Crystal record: SrCaNI (P-6m2)

SrCaNI was modelled from SrCaNI (R-3m; itself a constructed crystal) by relaxing it anew from a structure of space group P-6m2.

How was it computed?
The geometry is from HSE06 (VASP, 520 eV cutoff) under symmetry constraints. Values from r2SCAN (VASP) and the machine-learned potential PET-OMat-S follow a separate relaxation.

Computing times, on virtual CPUs of a shared Intel Xeon server
Method | k-points | One run
HSE06 (VASP) | 3×3×1 | 4.9 min on 1 CPU
r2SCAN (VASP) | 7×7×2 | 3.4 min on 1 CPU
DD-PBE0 (VASP) | 4×4×1 | 2.3 min on 2 CPUs
PET-OMat-S | n/a | under 1 s on 1 CPU
One run is the wall time to compute the 8-atom cell from scratch, at fixed geometry with those k-points, plus any analysis of its bands, orbitals and charges, which differs between methods. One run of DD-PBE0 (VASP) leaves out the run for its permittivity. Semilocal runs correct the energies, forces and stresses of HSE06 (VASP) for a coarse k-mesh, and a single run's time leaves them out.

Spin-orbit coupling is left out of the properties listed below, though the crystal holds I. The formation energy's elemental references include the I2 molecule. The HSE06 k-mesh is coarse, which can put its gap about 0.1 eV off.

Where are the atoms?
data_SrCaNI
_symmetry_space_group_name_H-M 'P-6m2'
_symmetry_Int_Tables_number 187
_cell_length_a 3.899
_cell_length_b 3.899
_cell_length_c 15.091
_cell_angle_alpha 90
_cell_angle_beta 90
_cell_angle_gamma 120
loop_
_atom_site_label
_atom_site_fract_x
_atom_site_fract_y
_atom_site_fract_z
N1 0.3333 0.6667 0.2392
Ca1 0 0 0.161
Sr1 0.6667 0.3333 0.3274
I1 0.6667 0.3333 0
I2 0 0 0.5

Sr has 3 I at 3.44 and 3 N at 2.62 Å; Ca has 3 I at 3.31 and 3 N at 2.54 Å.

What does the calculation predict?
Property | HSE06 | r2SCAN | PET-OMat-S
Band gap (eV) | 3.07 | 2.52 | n/a
Formation energy (eV/atom) | −1.217 | −1.406 | −1.203
Volume per atom (Å³) | 24.84 | 24.93 | 25.25
Bulk modulus (GPa) | 49 | 50 | 45
Harmonic-mean electron mass (m_e) | n/a | 0.670 | n/a
Harmonic-mean hole mass (m_e) | n/a | 4.80 | n/a

In HSE06 the gap is indirect; the valence edge is mainly N p.

What is known of its stability?
At 0 K, PBEsol in the program VASP finds no imaginary vibration at the zone centre.